Relaxed structures: Mn2Pd4SnSb

In Mn2Pd4SnSb, one Sb atom in 4 was replaced by Cd, Pb or Bi. All runs used one cell of 32 atoms, in which the atoms and the lattice relaxed.

Cd substituting for Sb in Mn2Pd4SnSb (R-3m), 1 in 4, spin-polarized, relaxed in r2SCAN:
{"group": "R-3m", "cell": {"a": 9.049, "c": 22.178}, "sites": [["Cd", "3a", 0, 0, 0], ["Mn", "6c", 0, 0, 0.249], ["Mn", "18h", 0.0047, 0.5023, 0.7499], ["Pd", "6c", 0, 0, 0.1266], ["Pd", "6c", 0, 0, 0.3758], ["Pd", "18h", 0.0011, 0.5006, 0.1254], ["Pd", "18h", 0.0041, 0.502, 0.3758], ["Sb", "9e", 0, 0.5, 0], ["Sn", "3b", 0, 0, 0.5], ["Sn", "9d", 0, 0.5, 0.5]]}

Cd substituting for Sb in Mn2Pd4SnSb (R-3m), 1 in 4, spin-polarized, relaxed in PBEsol:
{"group": "R-3m", "cell": {"a": 8.949, "c": 21.914}, "sites": [["Cd", "3a", 0, 0, 0], ["Mn", "6c", 0, 0, 0.2488], ["Mn", "18h", 0.0056, 0.5028, 0.7499], ["Pd", "6c", 0, 0, 0.1264], ["Pd", "6c", 0, 0, 0.3754], ["Pd", "18h", 0.0015, 0.5008, 0.125], ["Pd", "18h", 0.0047, 0.5024, 0.3753], ["Sb", "9e", 0, 0.5, 0], ["Sn", "3b", 0, 0, 0.5], ["Sn", "9d", 0, 0.5, 0.5]]}

Cd substituting for Sb in Mn2Pd4SnSb (R-3m), 1 in 4, spin-polarized, relaxed in r2SCAN+rVV10:
{"group": "R-3m", "cell": {"a": 9.007, "c": 22.074}, "sites": [["Cd", "3a", 0, 0, 0], ["Mn", "6c", 0, 0, 0.249], ["Mn", "18h", 0.0046, 0.5023, 0.7499], ["Pd", "6c", 0, 0, 0.1264], ["Pd", "6c", 0, 0, 0.3757], ["Pd", "18h", 0.0011, 0.5006, 0.1253], ["Pd", "18h", 0.0039, 0.5019, 0.3756], ["Sb", "9e", 0, 0.5, 0], ["Sn", "3b", 0, 0, 0.5], ["Sn", "9d", 0, 0.5, 0.5]]}

Pb substituting for Sb in Mn2Pd4SnSb (R-3m), 1 in 4, spin-polarized, relaxed in r2SCAN:
{"group": "R-3m", "cell": {"a": 9.079, "c": 22.26}, "sites": [["Mn", "6c", 0, 0, 0.2489], ["Mn", "18h", 0.0015, 0.5007, 0.7507], ["Pb", "3a", 0, 0, 0], ["Pd", "6c", 0, 0, 0.128], ["Pd", "6c", 0, 0, 0.376], ["Pd", "18h", 0.0014, 0.5007, 0.1254], ["Pd", "18h", 0.0083, 0.5042, 0.3764], ["Sb", "9e", 0, 0.5, 0], ["Sn", "3b", 0, 0, 0.5], ["Sn", "9d", 0, 0.5, 0.5]]}

Pb substituting for Sb in Mn2Pd4SnSb (R-3m), 1 in 4, spin-polarized, relaxed in PBEsol:
{"group": "R-3m", "cell": {"a": 8.976, "c": 21.999}, "sites": [["Mn", "6c", 0, 0, 0.2511], ["Mn", "18h", 0.0021, 0.501, 0.2508], ["Pb", "3b", 0, 0, 0.5], ["Pd", "6c", 0, 0, 0.1244], ["Pd", "6c", 0, 0, 0.372], ["Pd", "18h", 0.0012, 0.5006, 0.625], ["Pd", "18h", 0.0089, 0.5044, 0.8759], ["Sb", "9d", 0, 0.5, 0.5], ["Sn", "3a", 0, 0, 0], ["Sn", "9e", 0, 0.5, 0]]}

Pb substituting for Sb in Mn2Pd4SnSb (R-3m), 1 in 4, spin-polarized, relaxed in r2SCAN+rVV10:
{"group": "R-3m", "cell": {"a": 9.037, "c": 22.15}, "sites": [["Mn", "6c", 0, 0, 0.2511], ["Mn", "18h", 0.0015, 0.5008, 0.2507], ["Pb", "3b", 0, 0, 0.5], ["Pd", "6c", 0, 0, 0.1242], ["Pd", "6c", 0, 0, 0.3722], ["Pd", "18h", 0.0013, 0.5007, 0.6253], ["Pd", "18h", 0.0079, 0.504, 0.8762], ["Sb", "9d", 0, 0.5, 0.5], ["Sn", "3a", 0, 0, 0], ["Sn", "9e", 0, 0.5, 0]]}

Bi substituting for Sb in Mn2Pd4SnSb (R-3m), 1 in 4, spin-polarized, relaxed in r2SCAN:
{"group": "R-3m", "cell": {"a": 9.095, "c": 22.327}, "sites": [["Bi", "3a", 0, 0, 0], ["Mn", "6c", 0, 0, 0.2489], ["Mn", "18h", 0.0012, 0.5006, 0.7508], ["Pd", "6c", 0, 0, 0.1295], ["Pd", "6c", 0, 0, 0.3762], ["Pd", "18h", 0.0018, 0.5009, 0.1254], ["Pd", "18h", 0.0128, 0.5064, 0.3771], ["Sb", "9e", 0, 0.5, 0], ["Sn", "3b", 0, 0, 0.5], ["Sn", "9d", 0, 0.5, 0.5]]}

Bi substituting for Sb in Mn2Pd4SnSb (R-3m), 1 in 4, spin-polarized, relaxed in PBEsol:
{"group": "R-3m", "cell": {"a": 9.0, "c": 22.036}, "sites": [["Bi", "3a", 0, 0, 0], ["Mn", "6c", 0, 0, 0.249], ["Mn", "18h", 0.0017, 0.5008, 0.7508], ["Pd", "6c", 0, 0, 0.1296], ["Pd", "6c", 0, 0, 0.3757], ["Pd", "18h", 0.0016, 0.5008, 0.1252], ["Pd", "18h", 0.013, 0.5065, 0.3765], ["Sb", "9e", 0, 0.5, 0], ["Sn", "3b", 0, 0, 0.5], ["Sn", "9d", 0, 0.5, 0.5]]}

Bi substituting for Sb in Mn2Pd4SnSb (R-3m), 1 in 4, spin-polarized, relaxed in r2SCAN+rVV10:
{"group": "R-3m", "cell": {"a": 9.053, "c": 22.212}, "sites": [["Bi", "3a", 0, 0, 0], ["Mn", "6c", 0, 0, 0.2489], ["Mn", "18h", 0.0012, 0.5006, 0.7508], ["Pd", "6c", 0, 0, 0.1293], ["Pd", "6c", 0, 0, 0.376], ["Pd", "18h", 0.0016, 0.5008, 0.1253], ["Pd", "18h", 0.0122, 0.5061, 0.3769], ["Sb", "9e", 0, 0.5, 0], ["Sn", "3b", 0, 0, 0.5], ["Sn", "9d", 0, 0.5, 0.5]]}
